Trigonal CdPbSTe from first principles

This crystal was derived from CdHgSTe (P3m1; itself made from CdTe by substitution) by replacing Hg by Pb.

Structure relaxed by PBEsol in the program GPAW. Also run on that structure: r2SCAN (VASP) and PBE (VASP). Relaxed separately: the machine-learned potential PET-MAD-S 1.6.

Computing times, on virtual CPUs of a shared server
Method | k-points | One run
PBEsol (GPAW) | 9×9×5 | 2.7 min on 2 CPUs
PBE (VASP) | 9×9×5 | not given
r2SCAN (VASP) | 9×9×5 | not given
PET-MAD-S 1.6 | n/a | under 1 s on 1 CPU
One run is the wall time to compute the 4-atom cell from scratch, at fixed geometry with those k-points, plus any analysis of its bands, orbitals and charges, which differs between methods.

The cell's proportions changed by 23% as it relaxed. A machine-learned potential finds that this structure, once disturbed, distorts and gains at least 39 meV per atom. Spin-orbit coupling is left out of the properties listed below, though the crystal holds Pb and Te. The formation energy's elemental references include the S8 molecule. In PBEsol, the valence edge lies off the points of symmetry and was only roughly located, which at times puts the hole mass 10% or more off.

Trigonal, P3m1 (No. 156), with a = 4.208 Å, c = 8.538 Å
S 1b (1/3, 2/3, 0.409)
Cd 1c (2/3, 1/3, 0.484)
Te 1c (2/3, 1/3, 0.827)
Pb 1b (1/3, 2/3, 0.031)

Cd has 3 S at 2.51 and 1 Te at 2.93 Å.

Band gap (eV): PBEsol gives 0.60, r2SCAN gives 0.91, PBE gives 0.70
Formation energy (eV/atom): PBEsol gives −0.313, PET-MAD-S 1.6 gives −0.492
Volume per atom (Å³): PBEsol gives 32.74, PET-MAD-S 1.6 gives 34.36
Harmonic-mean electron mass (m_e): PBEsol gives 0.370, r2SCAN gives 0.395
Harmonic-mean hole mass (m_e): PBEsol gives 0.39, r2SCAN gives 0.42

In PBEsol the gap is indirect; the valence edge is mainly Te p and S p.

At 0 K, PET-MAD-S 1.6 finds it unstable against strain.